Relaxed structures: Sr2CoVO6

In Sr2CoVO6, a fraction x of the Sr atoms was replaced by Ba. Every composition used one cell of 10 atoms with 2 of these sites, and the atoms and the lattice relaxed.

Sr2CoVO6 (Fm-3m), relaxed in PBEsol (VASP):
{"group": "Fm-3m", "cell": {"a": 7.538}, "sites": [["Co", "4a", 0, 0, 0], ["O", "24e", 0, 0, 0.2508], ["Sr", "8c", 0.25, 0.25, 0.25], ["V", "4b", 0, 0, 0.5]]}

Sr2CoVO6 (Fm-3m), relaxed in SG4 (VASP):
{"group": "Fm-3m", "cell": {"a": 7.54}, "sites": [["Co", "4a", 0, 0, 0], ["O", "24e", 0, 0, 0.2509], ["Sr", "8c", 0.25, 0.25, 0.25], ["V", "4b", 0, 0, 0.5]]}

Sr2CoVO6 (Fm-3m), relaxed in WC (GPAW):
{"group": "Fm-3m", "cell": {"a": 7.555}, "sites": [["Co", "4a", 0, 0, 0], ["O", "24e", 0, 0, 0.2508], ["Sr", "8c", 0.25, 0.25, 0.25], ["V", "4b", 0, 0, 0.5]]}

BaSrCoVO6 (F-43m), unstable to distortion according to a learned potential, relaxed in SG4 (VASP):
{"group": "F-43m", "cell": {"a": 7.636}, "sites": [["Ba", "4d", 0.25, 0.25, 0.75], ["Co", "4a", 0, 0, 0], ["O", "24f", 0, 0, 0.2518], ["Sr", "4c", 0.25, 0.25, 0.25], ["V", "4b", 0, 0, 0.5]]}

BaSrCoVO6 (F-43m), unstable to distortion according to a learned potential, relaxed in WC (GPAW):
{"group": "F-43m", "cell": {"a": 7.665}, "sites": [["Ba", "4d", 0.25, 0.25, 0.75], ["Co", "4a", 0, 0, 0], ["O", "24f", 0, 0, 0.2518], ["Sr", "4c", 0.25, 0.25, 0.25], ["V", "4b", 0, 0, 0.5]]}

BaSrCoVO6 (F-43m), unstable to distortion according to a learned potential, relaxed in r2SCAN (VASP):
{"group": "F-43m", "cell": {"a": 7.693}, "sites": [["Ba", "4d", 0.25, 0.25, 0.75], ["Co", "4a", 0, 0, 0], ["O", "24f", 0, 0, 0.2532], ["Sr", "4c", 0.25, 0.25, 0.25], ["V", "4b", 0, 0, 0.5]]}

Ba2CoVO6 (Fm-3m), spin-polarized, unstable to distortion according to a learned potential, relaxed in WC (GPAW) (doubtful: the run may have ended in a false, metastable or unconverged electronic or spin state):
{"group": "Fm-3m", "cell": {"a": 7.85}, "sites": [["Ba", "8c", 0.25, 0.25, 0.25], ["Co", "4a", 0, 0, 0], ["O", "24e", 0, 0, 0.2567], ["V", "4b", 0, 0, 0.5]]}
